Relaxed structures: Zr3Co8In

The amount of Hf in Zr3Co8In was varied, by putting it in place of one Zr atom (next to 12 Co and 4 Zr) in cells of 36 and 24 atoms. In each cell the atoms and the lattice relaxed.

Zr3Co8In (P3m1), spin-polarized, relaxed in HSE06 (doubtful):
{"group": "P3m1", "cell": {"a": 4.95, "c": 8.37}, "sites": [["Co", "1c", "2/3", "1/3", 0.4484], ["Co", "1c", "2/3", "1/3", 0.9463], ["Co", "3d", 0.001, 0.5005, 0.1933], ["Co", "3d", 0.3316, 0.1658, 0.6897], ["In", "1b", "1/3", "2/3", 0.879], ["Zr", "1a", 0, 0, 0.0069], ["Zr", "1a", 0, 0, 0.3765], ["Zr", "1b", "1/3", "2/3", 0.5087]]}

Hf substituting for Zr (next to 12 Co and 4 Zr) in Zr3Co8In (P3m1), 11.1% Hf, spin-polarized, relaxed in PBEsol:
{"group": "P31m", "cell": {"a": 8.325, "c": 7.888}, "sites": [["Co", "3c", 0, 0.4985, 0.1943], ["Co", "3c", 0, 0.6671, 0.9404], ["Co", "3c", 0, 0.6682, 0.4375], ["Co", "3c", 0, 0.8344, 0.6894], ["Co", "6d", 0.1643, 0.3322, 0.195], ["Co", "6d", 0.1674, 0.6669, 0.6904], ["Hf", "1a", 0, 0, 0.3755], ["In", "3c", 0, 0.3333, 0.8862], ["Zr", "1a", 0, 0, 0.0005], ["Zr", "2b", "1/3", "2/3", 0.3737], ["Zr", "2b", "1/3", "2/3", 0.9999], ["Zr", "3c", 0, 0.3339, 0.5217]]}

Hf substituting for Zr (next to 12 Co and 4 Zr) in Zr3Co8In (P3m1), 16.7% Hf, spin-polarized, relaxed in PBEsol:
24
Lattice="4.8057 0 0 -2.4029 4.1619 0 0 0 15.7717" pbc="T T T"
Zr 0 0 0.01
Co -1.189 2.088 1.544
Co 1.189 2.088 1.544
Co 0 4.147 1.544
Hf 0 0 2.96
Co 2.403 1.387 3.451
Zr 0 2.775 4.108
Co 1.195 0.69 5.435
Co 3.611 0.69 5.435
Co 2.403 2.783 5.435
In 0 2.775 6.983
Co 2.403 1.387 7.41
Zr 0 0 7.88
Co -1.189 2.088 9.415
Co 1.189 2.088 9.415
Co 0 4.147 9.415
Zr 0 0 10.833
Co 2.403 1.387 11.334
Zr 0 2.775 12.003
Co 1.196 0.691 13.332
Co 3.609 0.691 13.332
Co 2.403 2.78 13.332
In 0 2.775 14.88
Co 2.403 1.387 15.305

Hf substituting for Zr (next to 12 Co and 4 Zr) in Zr3Co8In (P3m1), 16.7% Hf, spin-polarized, relaxed in HSE06 (doubtful):
24
Lattice="4.9469 0 0 -2.4735 4.2841 0 0 0 16.7081" pbc="T T T"
Zr 0 0 0.069
Co -1.231 2.145 1.627
Co 1.231 2.145 1.627
Co 0 4.278 1.627
Hf 0 0 3.148
Co 2.473 1.428 3.736
Zr 0 2.856 4.243
Co 1.226 0.708 5.748
Co 3.721 0.708 5.748
Co 2.473 2.869 5.748
In 0 2.856 7.336
Co 2.473 1.428 7.893
Zr 0 0 8.407
Co -1.233 2.144 9.964
Co 1.233 2.144 9.964
Co 0 4.28 9.964
Zr 0 0 11.499
Co 2.473 1.428 12.102
Zr 0 2.856 12.61
Co 1.232 0.711 14.121
Co 3.715 0.711 14.121
Co 2.473 2.862 14.121
In 0 2.856 15.708
Co 2.473 1.428 16.269
